Crystal record: GaBAl2As2Sb2 (Cm)

GaBAl2As2Sb2 was modelled from GaAlAsSb (Cm; itself made from GaAlSb2 by substitution) by replacing 50% of the Ga by B in an ordered pattern.

How was it computed?
The geometry is from PBEsol (420 eV cutoff) under symmetry constraints. Single-point runs followed with the hybrid HSE06. Values from the machine-learned potential PET-OMat-S follow a separate relaxation.

Computing times, on virtual CPUs of a shared Intel Xeon (Granite Rapids) server
Method | k-points | One run
PBEsol | 9×9×5 | 4.2 min on 2 CPUs
r2SCAN | 9×9×5 | 2.8 min on 2 CPUs
HSE06 | 5×5×3 | 2.3 min on 6 CPUs
PET-OMat-S | n/a | under 1 s on 1 CPU
One run is the wall time to compute the 8-atom cell from scratch, at fixed geometry with those k-points, plus any analysis of its bands, orbitals and charges, which differs between methods.

Where are the atoms?
The crystal is monoclinic (Cm). Its primitive cell in extended XYZ format, in Å:
8
Lattice="6.6312 -1.9999 0.0333 6.6312 1.9999 0.0333 -1.1734 0 6.8973" pbc="T T T"
Al 6.101 0 3.284
Al 13.188 0 0.283
B 9.731 0 1.896
Ga 2.367 0 5.06
As 11.79 0 2.255
As 8.547 0 3.656
Sb 2.53 0 0.701
Sb 4.929 0 5.599

Ga has 2 As at 2.50 and 2 Sb at 2.62 to 2.73 Å; B has 2 As at 2.09 to 2.12 and 2 Sb at 2.38 Å.

What does the calculation predict?
Property | Method and value
Band gap (eV) | PBEsol gives 0.15, HSE06 gives 0.86
Formation energy (eV/atom) | PBEsol gives −0.044, PET-OMat-S gives −0.066
Volume per atom (Å³) | PBEsol gives 22.89, PET-OMat-S gives 23.79
Bulk modulus (GPa) | PET-OMat-S gives 62

The PBEsol gap is so narrow that the bands may be crossed or inverted.

What is known of its stability?
At 0 K, PBEsol finds no imaginary vibration at the zone centre. Its PBEsol energy of mixing from GaAlAsSb and BAlAsSb in the Cm structure is −29 meV/atom.